Relaxed structures: CdCoO2

Biaxial strain was applied to CdCoO2 in the (11-20) plane. Positive strain is tensile. Indices refer to the conventional cell of the ordered crystal (R-3m). The atoms and the rest of the lattice relaxed, so that the only stress is the imposed one.

CdCoO2 (R-3m), -1.2% biaxial strain in the (11-20) plane, spin-polarized, relaxed in PBEsol:
{"group": "C2/m", "cell": {"a": 5.245, "b": 3.13, "c": 5.583, "beta": 108.25}, "sites": [["Cd", "2a", 0, 0, 0], ["Co", "2d", 0, 0.5, 0.5], ["O", "4i", 0.2415, 0, 0.7166]]}

CdCoO2 (R-3m), -2.4% biaxial strain in the (11-20) plane, spin-polarized, relaxed in PBEsol:
{"group": "C2/m", "cell": {"a": 5.182, "b": 3.2, "c": 5.515, "beta": 108.25}, "sites": [["Cd", "2a", 0, 0, 0], ["Co", "2d", 0, 0.5, 0.5], ["O", "4i", 0.2431, 0, 0.7164]]}

CdCoO2 (R-3m), -3.6% biaxial strain in the (11-20) plane, spin-polarized, relaxed in PBEsol:
{"group": "C2/m", "cell": {"a": 5.118, "b": 3.265, "c": 5.448, "beta": 108.25}, "sites": [["Cd", "2a", 0, 0, 0], ["Co", "2d", 0, 0.5, 0.5], ["O", "4i", 0.2441, 0, 0.7164]]}

CdCoO2 (R-3m), -3.6% biaxial strain in the (11-20) plane, other dimensions held, spin-polarized, relaxed in PBEsol:
{"group": "C2/m", "cell": {"a": 5.118, "b": 3.065, "c": 5.448, "beta": 108.25}, "sites": [["Cd", "2a", 0, 0, 0], ["Co", "2d", 0, 0.5, 0.5], ["O", "4i", 0.24, 0, 0.7166]]}
